Relaxed structures: Ge2VSbTe5

Biaxial strain was applied to Ge2VSbTe5 in the (0001) plane. Positive strain is tensile. Indices refer to the conventional cell of the ordered crystal (P3m1). The atoms and the rest of the lattice relaxed, so that the only stress is the imposed one.

Ge2VSbTe5 (P3m1), -1.6% biaxial strain in the (0001) plane, spin-polarized, relaxed in rev-vdW-DF2 (VASP):
{"group": "P3m1", "cell": {"a": 4.093, "c": 16.919}, "sites": [["Ge", "1b", "1/3", "2/3", 0.8973], ["Ge", "1c", "2/3", "1/3", 0.1097], ["Sb", "1a", 0, 0, 0.6672], ["Te", "1a", 0, 0, 0.0131], ["Te", "1b", "1/3", "2/3", 0.2264], ["Te", "1b", "1/3", "2/3", 0.5626], ["Te", "1c", "2/3", "1/3", 0.4027], ["Te", "1c", "2/3", "1/3", 0.8016], ["V", "1a", 0, 0, 0.3194]]}

Ge2VSbTe5 (P3m1), -0.8% biaxial strain in the (0001) plane, spin-polarized, relaxed in rev-vdW-DF2 (VASP):
{"group": "P3m1", "cell": {"a": 4.127, "c": 16.792}, "sites": [["Ge", "1b", "1/3", "2/3", 0.8974], ["Ge", "1c", "2/3", "1/3", 0.1098], ["Sb", "1a", 0, 0, 0.6677], ["Te", "1a", 0, 0, 0.0129], ["Te", "1b", "1/3", "2/3", 0.2262], ["Te", "1b", "1/3", "2/3", 0.5632], ["Te", "1c", "2/3", "1/3", 0.402], ["Te", "1c", "2/3", "1/3", 0.8015], ["V", "1a", 0, 0, 0.3194]]}

Ge2VSbTe5 (P3m1), +0.8% biaxial strain in the (0001) plane, spin-polarized, relaxed in rev-vdW-DF2 (VASP):
{"group": "P3m1", "cell": {"a": 4.193, "c": 16.555}, "sites": [["Ge", "1b", "1/3", "2/3", 0.8975], ["Ge", "1c", "2/3", "1/3", 0.1097], ["Sb", "1a", 0, 0, 0.6683], ["Te", "1a", 0, 0, 0.0126], ["Te", "1b", "1/3", "2/3", 0.2261], ["Te", "1b", "1/3", "2/3", 0.5641], ["Te", "1c", "2/3", "1/3", 0.4008], ["Te", "1c", "2/3", "1/3", 0.8013], ["V", "1a", 0, 0, 0.3197]]}

Ge2VSbTe5 (P3m1), +1.6% biaxial strain in the (0001) plane, spin-polarized, relaxed in rev-vdW-DF2 (VASP):
{"group": "P3m1", "cell": {"a": 4.226, "c": 16.442}, "sites": [["Ge", "1b", "1/3", "2/3", 0.8975], ["Ge", "1c", "2/3", "1/3", 0.1096], ["Sb", "1a", 0, 0, 0.6686], ["Te", "1a", 0, 0, 0.0125], ["Te", "1b", "1/3", "2/3", 0.226], ["Te", "1b", "1/3", "2/3", 0.5646], ["Te", "1c", "2/3", "1/3", 0.4001], ["Te", "1c", "2/3", "1/3", 0.8013], ["V", "1a", 0, 0, 0.3198]]}

Ge2VSbTe5 (P3m1), +1.6% biaxial strain in the (0001) plane, other dimensions held, spin-polarized, relaxed in rev-vdW-DF2 (VASP):
{"group": "P3m1", "cell": {"a": 4.226, "c": 16.674}, "sites": [["Ge", "1b", "1/3", "2/3", 0.8976], ["Ge", "1c", "2/3", "1/3", 0.1092], ["Sb", "1a", 0, 0, 0.6695], ["Te", "1a", 0, 0, 0.0125], ["Te", "1b", "1/3", "2/3", 0.2254], ["Te", "1b", "1/3", "2/3", 0.5664], ["Te", "1c", "2/3", "1/3", 0.3986], ["Te", "1c", "2/3", "1/3", 0.8018], ["V", "1a", 0, 0, 0.3189]]}
